Relaxed structures: PdNi2Ge4

Biaxial strain was applied to PdNi2Ge4 in the (0001) plane. Positive strain is tensile. Indices refer to the conventional cell of the ordered crystal (R-3m). The atoms and the rest of the lattice relaxed, so that the only stress is the imposed one.

PdNi2Ge4 (R-3m), +1.5% biaxial strain in the (0001) plane, relaxed in r2SCAN (our DFT code):
{"group": "R-3m", "cell": {"a": 3.867, "c": 25.152}, "sites": [["Ge", "6c", 0, 0, 0.1981], ["Ge", "6c", 0, 0, 0.3894], ["Ni", "6c", 0, 0, 0.1016], ["Pd", "3a", 0, 0, 0]]}

PdNi2Ge4 (R-3m), +1.5% biaxial strain in the (0001) plane, relaxed in PBEsol (our DFT code):
{"group": "R-3m", "cell": {"a": 3.855, "c": 25.04}, "sites": [["Ge", "6c", 0, 0, 0.1983], ["Ge", "6c", 0, 0, 0.3883], ["Ni", "6c", 0, 0, 0.1014], ["Pd", "3a", 0, 0, 0]]}

PdNi2Ge4 (R-3m), +1.5% biaxial strain in the (0001) plane, relaxed in GAM (VASP):
{"group": "R-3m", "cell": {"a": 3.943, "c": 25.432}, "sites": [["Ge", "6c", 0, 0, 0.1987], ["Ge", "6c", 0, 0, 0.3944], ["Ni", "6c", 0, 0, 0.1025], ["Pd", "3a", 0, 0, 0]]}

PdNi2Ge4 (R-3m), +1.5% biaxial strain in the (0001) plane, relaxed in r2SCAN+rVV10 (our DFT code):
{"group": "R-3m", "cell": {"a": 3.852, "c": 25.069}, "sites": [["Ge", "6c", 0, 0, 0.1981], ["Ge", "6c", 0, 0, 0.3892], ["Ni", "6c", 0, 0, 0.1016], ["Pd", "3a", 0, 0, 0]]}

PdNi2Ge4 (R-3m), +3% biaxial strain in the (0001) plane, relaxed in r2SCAN (our DFT code):
{"group": "R-3m", "cell": {"a": 3.924, "c": 24.946}, "sites": [["Ge", "6c", 0, 0, 0.1987], ["Ge", "6c", 0, 0, 0.3894], ["Ni", "6c", 0, 0, 0.1019], ["Pd", "3a", 0, 0, 0]]}

PdNi2Ge4 (R-3m), +3% biaxial strain in the (0001) plane, relaxed in PBEsol (our DFT code):
{"group": "R-3m", "cell": {"a": 3.912, "c": 24.829}, "sites": [["Ge", "6c", 0, 0, 0.1989], ["Ge", "6c", 0, 0, 0.3882], ["Ni", "6c", 0, 0, 0.1017], ["Pd", "3a", 0, 0, 0]]}

PdNi2Ge4 (R-3m), +3% biaxial strain in the (0001) plane, relaxed in GAM (VASP):
{"group": "R-3m", "cell": {"a": 4.002, "c": 25.269}, "sites": [["Ge", "6c", 0, 0, 0.1994], ["Ge", "6c", 0, 0, 0.3949], ["Ni", "6c", 0, 0, 0.1028], ["Pd", "3a", 0, 0, 0]]}

PdNi2Ge4 (R-3m), +3% biaxial strain in the (0001) plane, relaxed in r2SCAN+rVV10 (our DFT code):
{"group": "R-3m", "cell": {"a": 3.909, "c": 24.862}, "sites": [["Ge", "6c", 0, 0, 0.1987], ["Ge", "6c", 0, 0, 0.3892], ["Ni", "6c", 0, 0, 0.1019], ["Pd", "3a", 0, 0, 0]]}

PdNi2Ge4 (R-3m), +4.5% biaxial strain in the (0001) plane, relaxed in r2SCAN (our DFT code):
{"group": "R-3m", "cell": {"a": 3.981, "c": 24.753}, "sites": [["Ge", "6c", 0, 0, 0.1992], ["Ge", "6c", 0, 0, 0.3894], ["Ni", "6c", 0, 0, 0.1023], ["Pd", "3a", 0, 0, 0]]}

PdNi2Ge4 (R-3m), +4.5% biaxial strain in the (0001) plane, relaxed in PBEsol (our DFT code):
{"group": "R-3m", "cell": {"a": 3.969, "c": 24.63}, "sites": [["Ge", "6c", 0, 0, 0.1994], ["Ge", "6c", 0, 0, 0.3881], ["Ni", "6c", 0, 0, 0.102], ["Pd", "3a", 0, 0, 0]]}

PdNi2Ge4 (R-3m), +4.5% biaxial strain in the (0001) plane, relaxed in GAM (VASP):
{"group": "R-3m", "cell": {"a": 4.06, "c": 25.092}, "sites": [["Ge", "6c", 0, 0, 0.2003], ["Ge", "6c", 0, 0, 0.3956], ["Ni", "6c", 0, 0, 0.1032], ["Pd", "3a", 0, 0, 0]]}

PdNi2Ge4 (R-3m), +4.5% biaxial strain in the (0001) plane, relaxed in r2SCAN+rVV10 (our DFT code):
{"group": "R-3m", "cell": {"a": 3.966, "c": 24.668}, "sites": [["Ge", "6c", 0, 0, 0.1993], ["Ge", "6c", 0, 0, 0.3893], ["Ni", "6c", 0, 0, 0.1022], ["Pd", "3a", 0, 0, 0]]}

PdNi2Ge4 (R-3m), +4.5% biaxial strain in the (0001) plane, relaxed in HSE06 (our DFT code):
{"group": "R-3m", "cell": {"a": 3.968, "c": 24.78}, "sites": [["Ge", "6c", 0, 0, 0.1991], ["Ge", "6c", 0, 0, 0.3892], ["Ni", "6c", 0, 0, 0.1024], ["Pd", "3a", 0, 0, 0]]}

PdNi2Ge4 (R-3m), +4.5% biaxial strain in the (0001) plane, other dimensions held, relaxed in r2SCAN (our DFT code):
{"group": "R-3m", "cell": {"a": 3.981, "c": 25.377}, "sites": [["Ge", "6c", 0, 0, 0.1984], ["Ge", "6c", 0, 0, 0.3893], ["Ni", "6c", 0, 0, 0.1019], ["Pd", "3a", 0, 0, 0]]}

PdNi2Ge4 (R-3m), +4.5% biaxial strain in the (0001) plane, other dimensions held, relaxed in PBEsol (our DFT code):
{"group": "R-3m", "cell": {"a": 3.969, "c": 25.273}, "sites": [["Ge", "6c", 0, 0, 0.1986], ["Ge", "6c", 0, 0, 0.3881], ["Ni", "6c", 0, 0, 0.1017], ["Pd", "3a", 0, 0, 0]]}

PdNi2Ge4 (R-3m), +4.5% biaxial strain in the (0001) plane, other dimensions held, relaxed in GAM (VASP):
{"group": "R-3m", "cell": {"a": 4.06, "c": 25.604}, "sites": [["Ge", "6c", 0, 0, 0.1994], ["Ge", "6c", 0, 0, 0.3957], ["Ni", "6c", 0, 0, 0.103], ["Pd", "3a", 0, 0, 0]]}

PdNi2Ge4 (R-3m), +4.5% biaxial strain in the (0001) plane, other dimensions held, relaxed in r2SCAN+rVV10 (our DFT code):
{"group": "R-3m", "cell": {"a": 3.966, "c": 25.295}, "sites": [["Ge", "6c", 0, 0, 0.1984], ["Ge", "6c", 0, 0, 0.3892], ["Ni", "6c", 0, 0, 0.1019], ["Pd", "3a", 0, 0, 0]]}
